Relaxed structures: Zn2AsI

Hydrostatic pressure was applied to Zn2AsI. The atoms and the lattice relaxed at each pressure.

Zn2AsI (P-6m2), at 0.5 GPa, relaxed in PBEsol (VASP):
{"group": "P-6m2", "cell": {"a": 3.871, "c": 6.639}, "sites": [["As", "1b", 0, 0, 0.5], ["I", "1e", "2/3", "1/3", 0], ["Zn", "2h", "1/3", "2/3", 0.3064]]}

Zn2AsI (P-6m2), at 1 GPa, relaxed in PBEsol (VASP):
{"group": "P-6m2", "cell": {"a": 3.859, "c": 6.62}, "sites": [["As", "1b", 0, 0, 0.5], ["I", "1e", "2/3", "1/3", 0], ["Zn", "2h", "1/3", "2/3", 0.3058]]}

Zn2AsI (P-6m2), at 2 GPa, relaxed in PBEsol (VASP):
{"group": "P-6m2", "cell": {"a": 3.838, "c": 6.585}, "sites": [["As", "1b", 0, 0, 0.5], ["I", "1e", "2/3", "1/3", 0], ["Zn", "2h", "1/3", "2/3", 0.3049]]}
